Relaxed structures: NbWCN

In NbWCN, every Nb atom was replaced by V or Ta. Each began in the structure of NbWCN, and the atoms and the lattice relaxed within its symmetry.

VWCN (P3m1), unstable to distortion according to a learned potential, relaxed in r2SCAN (VASP):
{"group": "P3m1", "cell": {"a": 2.948, "c": 10.297}, "sites": [["C", "1a", 0, 0, 0.4933], ["C", "1c", "2/3", "1/3", 0.2557], ["N", "1a", 0, 0, 0.9913], ["N", "1b", "1/3", "2/3", 0.7567], ["V", "1b", "1/3", "2/3", 0.388], ["V", "1c", "2/3", "1/3", 0.8734], ["W", "1b", "1/3", "2/3", 0.1273], ["W", "1c", "2/3", "1/3", 0.6144]]}

VWCN (P3m1), unstable to distortion according to a learned potential, relaxed in PBEsol (Quantum ESPRESSO):
{"group": "P3m1", "cell": {"a": 2.92, "c": 10.275}, "sites": [["C", "1a", 0, 0, 0.4928], ["C", "1c", "2/3", "1/3", 0.2565], ["N", "1a", 0, 0, 0.9912], ["N", "1b", "1/3", "2/3", 0.7567], ["V", "1b", "1/3", "2/3", 0.3874], ["V", "1c", "2/3", "1/3", 0.8744], ["W", "1b", "1/3", "2/3", 0.126], ["W", "1c", "2/3", "1/3", 0.6149]]}

TaWCN (P3m1), unstable to distortion according to a learned potential, relaxed in r2SCAN (VASP):
{"group": "P3m1", "cell": {"a": 3.056, "c": 10.722}, "sites": [["C", "1a", 0, 0, 0.5039], ["C", "1c", "2/3", "1/3", 0.2493], ["N", "1a", 0, 0, 0.9959], ["N", "1b", "1/3", "2/3", 0.757], ["Ta", "1b", "1/3", "2/3", 0.3847], ["Ta", "1c", "2/3", "1/3", 0.8746], ["W", "1b", "1/3", "2/3", 0.1267], ["W", "1c", "2/3", "1/3", 0.6079]]}

TaWCN (P3m1), unstable to distortion according to a learned potential, relaxed in PBEsol (Quantum ESPRESSO):
{"group": "P3m1", "cell": {"a": 3.024, "c": 10.712}, "sites": [["C", "1a", 0, 0, 0.5035], ["C", "1c", "2/3", "1/3", 0.2494], ["N", "1a", 0, 0, 0.9978], ["N", "1b", "1/3", "2/3", 0.7543], ["Ta", "1b", "1/3", "2/3", 0.3844], ["Ta", "1c", "2/3", "1/3", 0.8755], ["W", "1b", "1/3", "2/3", 0.1253], ["W", "1c", "2/3", "1/3", 0.6099]]}

VWCN (P3m1), held on the lattice of NbWCN, relaxed in r2SCAN (VASP):
{"group": "P3m1", "cell": {"a": 3.056, "c": 10.696}, "sites": [["C", "1a", 0, 0, 0.4953], ["C", "1c", "2/3", "1/3", 0.2517], ["N", "1a", 0, 0, 0.9941], ["N", "1b", "1/3", "2/3", 0.756], ["V", "1b", "1/3", "2/3", 0.3906], ["V", "1c", "2/3", "1/3", 0.8705], ["W", "1b", "1/3", "2/3", 0.1302], ["W", "1c", "2/3", "1/3", 0.6116]]}

VWCN (P3m1), held on the lattice of NbWCN, relaxed in PBEsol (Quantum ESPRESSO):
{"group": "P3m1", "cell": {"a": 3.024, "c": 10.691}, "sites": [["C", "1a", 0, 0, 0.4947], ["C", "1c", "2/3", "1/3", 0.2535], ["N", "1a", 0, 0, 0.9938], ["N", "1b", "1/3", "2/3", 0.7555], ["V", "1b", "1/3", "2/3", 0.3896], ["V", "1c", "2/3", "1/3", 0.8719], ["W", "1b", "1/3", "2/3", 0.1287], ["W", "1c", "2/3", "1/3", 0.6123]]}
